Hf3TaNb2N6 (Cm)

This crystal was modelled from Ti3TaNb2N6 (Cm; itself made from NbN by substitution) by replacing Ti by Hf.

Method
PBE: plane-wave DFT (VASP), gave the structure
PET-OMat-S: machine-learned potential, relaxed for itself

Computing times, on virtual CPUs of a shared server
Method | k-points | One run
PBE (VASP) | 11×11×5 | 3 min on 8 CPUs
TPSS (VASP) | 11×11×5 | 5.9 min on 8 CPUs
PET-OMat-S | n/a | under 1 s on 1 CPU
One run is the wall time to compute the 12-atom cell from scratch, at fixed geometry with those k-points, plus any analysis of its bands, orbitals and charges, which differs between methods.

The density of states is a broadened average over interpolated bands, and can be 20% or more from the value at the Fermi level itself.

Structure
The crystal is monoclinic (Cm). Its primitive cell in extended XYZ format, in Å:
12
Lattice="0 -3.0563 0 -6.1159 1.5282 -0.093 2.8033 0 -7.1373" pbc="T T T"
N 0.285 0 -5.972
N -3.297 -1.528 -7.208
N 1.384 -1.528 -3.571
N -2.164 0 -4.801
N -3.621 -1.528 -1.24
N -1.125 -1.528 -2.472
Hf -3.811 -1.528 -5.011
Hf 0.512 0 -2.18
Hf -1.626 -1.528 -0.27
Nb -2.736 0 -2.616
Nb -1.692 0 -6.984
Ta -0.582 -1.528 -4.626

Properties
Method | Formation energy (eV/atom) | Volume per atom (Å³) | Bulk modulus (GPa) | Density of states within 0.4 eV of E_F (states/eV per atom)
PBE | −1.411 | 11.18 | n/a | 0.32
PET-OMat-S | −1.432 | 11.25 | 290 | n/a

It has no band gap in PBE, and the states at the Fermi level are mainly Nb d and Hf d.

Stability
At 0 K, PET-OMat-S finds no imaginary vibration in a supercell of 24 atoms.